Computed properties of HfVNb2N4 (P-6m2)

HfVNb2N4 was built from HfTaNb2N4 (P-6m2; itself made from NbN by substitution) by replacing Ta by V.

We optimised the atoms and lattice with plane-wave PBEsol, keeping the symmetry. For comparison we relaxed it with the machine-learned potential PET-MAD-S 1.6.

Computing times, on virtual CPUs of a shared Intel Xeon (Granite Rapids) server
Method | k-points | One run
PBEsol | 14×14×3 | 57 s on 1 CPU
r2SCAN | 14×14×3 | 29 s on 1 CPU
PET-MAD-S 1.6 | n/a | under 1 s on 1 CPU
One run is the wall time to compute the 8-atom cell from scratch, at fixed geometry with those k-points, plus any analysis of its bands, orbitals and charges, which differs between methods.

The resistivity is only the part that phonons cause in a perfect, ordered crystal, by the Boltzmann equation with harmonic phonons and no thermal expansion. In tests, half of 39 compounds measured 1.2 to 2 times PBEsol's, in part from their defects. A third measured more, carbides often several times as much, and a few somewhat less. Spin-orbit coupling is left out, and can matter with Hf: in tests with Ta, W, Re, Ir and Pt, leaving it out put the resistivity 4 to 36% low. The mean over directions is the inverse of the mean conductivity, and is near a polycrystal's value.

data_HfVNb2N4
_symmetry_space_group_name_H-M 'P-6m2'
_symmetry_Int_Tables_number 187
_cell_length_a 2.953
_cell_length_b 2.953
_cell_length_c 10.777
_cell_angle_alpha 90
_cell_angle_beta 90
_cell_angle_gamma 120
loop_
_atom_site_label
_atom_site_fract_x
_atom_site_fract_y
_atom_site_fract_z
N1 0.6667 0.3333 0.1324
N2 0.6667 0.3333 0.3844
Nb1 0.3333 0.6667 0.2567
Hf1 0 0 0
V1 0 0 0.5

At 0 K, PBEsol finds no imaginary vibration in a supercell of 144 atoms.

Property | Method and value
Formation energy (eV/atom) | PBEsol gives −1.368, PET-MAD-S 1.6 gives −1.418
Volume per atom (Å³) | PBEsol gives 10.17, PET-MAD-S 1.6 gives 10.36
Resistivity from phonons at 300 K (mean over directions), in μΩ cm | PBEsol gives 29.9
Bulk modulus (GPa) | PBEsol gives 318, PET-MAD-S 1.6 gives 260

It has no band gap in PBEsol, and the states at the Fermi level are mainly V d, Nb d and Hf d.